Relaxed structures: MgZnSe2

One point defect at a time was put into MgZnSe2: Mg vacancy (site 2 of 3); Mg vacancy (site 3 of 3); Zn vacancy (site 1 of 3). The perfect cell has 36 atoms. Its lattice was held, and the atoms relaxed.

A neutral Mg vacancy (site 2 of 3) in MgZnSe2 (P3m1), 36-atom cell, spin-polarized, relaxed in PBE (VASP):
{"group": "P31m", "cell": {"a": 7.172, "c": 20.392}, "sites": [["Mg", "2b", "1/3", "2/3", 0.6717], ["Mg", "3c", 0, 0.3333, 0.1653], ["Mg", "3c", 0, 0.6706, 0.5008], ["Se", "1a", 0, 0, 0.2096], ["Se", "1a", 0, 0, 0.546], ["Se", "2b", "1/3", "2/3", 0.2098], ["Se", "2b", "1/3", "2/3", 0.5445], ["Se", "3c", 0, 0.3116, 0.7135], ["Se", "3c", 0, 0.3329, 0.0367], ["Se", "3c", 0, 0.6661, 0.8745], ["Se", "3c", 0, 0.667, 0.3713], ["Zn", "1a", 0, 0, 0.3323], ["Zn", "2b", "1/3", "2/3", 0.3327], ["Zn", "3c", 0, 0.3323, 0.8326], ["Zn", "3c", 0, 0.6657, 0.9967]]}

A neutral Mg vacancy (site 3 of 3) in MgZnSe2 (P3m1), 36-atom cell, spin-polarized, relaxed in PBE (VASP):
{"group": "P31m", "cell": {"a": 7.172, "c": 20.392}, "sites": [["Mg", "2b", "1/3", "2/3", 0.5006], ["Mg", "3c", 0, 0.3307, 0.6674], ["Mg", "3c", 0, 0.6666, 0.1659], ["Se", "1a", 0, 0, 0.369], ["Se", "1a", 0, 0, 0.8752], ["Se", "2b", "1/3", "2/3", 0.3716], ["Se", "2b", "1/3", "2/3", 0.8756], ["Se", "3c", 0, 0.3145, 0.5411], ["Se", "3c", 0, 0.3327, 0.2106], ["Se", "3c", 0, 0.6649, 0.7144], ["Se", "3c", 0, 0.6667, 0.0378], ["Zn", "1a", 0, 0, 0.9974], ["Zn", "2b", "1/3", "2/3", 0.9976], ["Zn", "3c", 0, 0.3344, 0.3338], ["Zn", "3c", 0, 0.6658, 0.8356]]}

A neutral Zn vacancy (site 1 of 3) in MgZnSe2 (P3m1), 36-atom cell, spin-polarized, relaxed in PBE (VASP):
{"group": "P31m", "cell": {"a": 7.172, "c": 20.392}, "sites": [["Mg", "1a", 0, 0, 0.6687], ["Mg", "2b", "1/3", "2/3", 0.6713], ["Mg", "3c", 0, 0.32, 0.1667], ["Mg", "3c", 0, 0.6638, 0.497], ["Se", "1a", 0, 0, 0.2195], ["Se", "1a", 0, 0, 0.5411], ["Se", "2b", "1/3", "2/3", 0.2052], ["Se", "2b", "1/3", "2/3", 0.5443], ["Se", "3c", 0, 0.3319, 0.7155], ["Se", "3c", 0, 0.3321, 0.0379], ["Se", "3c", 0, 0.6411, 0.3698], ["Se", "3c", 0, 0.666, 0.8762], ["Zn", "2b", "1/3", "2/3", 0.3252], ["Zn", "3c", 0, 0.3325, 0.8374], ["Zn", "3c", 0, 0.6667, 0.9987]]}
